Tetragonal SrGa3Si from first principles

This crystal was modelled from SrAl3Si (I4mm) by replacing Al by Ga.

Our DFT code relaxed the cell in r2SCAN, with our DFT code's soft PAW datasets, plane waves to 500 eV, Gaussian smearing of 0.1 eV. A copy was also relaxed with the hybrid HSE06 (our DFT code).

Computing times, on virtual CPUs of a shared AMD EPYC server
Method | k-points | One run
r2SCAN (our DFT code) | 9×9×9 | 50 s on 1 CPU
LAK (VASP) | 9×9×9 | not given
MS-PBEl (VASP) | 9×9×9 | not given
HSE06 (our DFT code) | 7×7×7 | 52 s on 4 CPUs
HISS (our DFT code) | 7×7×7 | 51 s on 4 CPUs
One run is the wall time to compute the 5-atom cell from scratch, at fixed geometry with those k-points, plus any analysis of its bands, orbitals and charges, which differs between methods.

The plasma energy is the unscreened one, from the bands' slopes on the Fermi surface, which was sampled on a fine grid of its own, and not on the k-mesh. It is not the plasmon's energy, which is shifted by transitions between bands. Among metals that have been measured, Drude fits to optical data mostly come within 10% of such values for simple and noble metals. They are up to about 40% lower for transition metals and their compounds, and lower still for strongly correlated ones. The mean over directions is a root mean square, and can be far from the value in any one direction: here the values in the basal plane and along c differ by a factor of up to 2.6. The resistivity is only the part that phonons cause in a perfect, ordered crystal, by the Boltzmann equation with harmonic phonons and no thermal expansion. In tests, half of 74 compounds measured 1.1 to 2 times r2SCAN's value, or 1.2 to 2.1 times PBEsol's, in part from their defects. A quarter measured more, carbides often several times as much, and a few about a third less than was computed. The mean over directions is the inverse of the mean conductivity, and is near a polycrystal's value. HSE06 tends to make a metal's bands too wide and its moments too large, so a GGA is often nearer to measurement.

The crystal is tetragonal (I4mm). Its primitive cell in fractional coordinates:
a, b, c = 4.543, 4.543, 5.956 Å; α, β, γ = 112.42°, 112.42°, 90°
Ga 0.6241 0.6241 0.2482
Ga 0.7541 0.2541 0.5083
Ga 0.2541 0.7541 0.5083
Si 0.3777 0.3777 0.7554
Sr 0.0009 0.0009 0.0018

Formation energy (eV/atom): r2SCAN gives −0.378, HSE06 gives −0.335
Volume per atom (Å³): r2SCAN gives 20.70, HSE06 gives 20.98
Resistivity from phonons at 300 K (mean over directions), in μΩ cm: r2SCAN gives 17.3
Drude plasma energy (mean over directions), in eV: r2SCAN gives 5.17

It has no band gap in r2SCAN. It has none in HSE06 or HISS either. Local-orbital BLYP in the program SIESTA disagrees on the volume per atom, giving 23.30 Å³.

At 0 K, r2SCAN finds no imaginary vibration in a supercell of 135 atoms, though HSE06 finds it unstable against strain.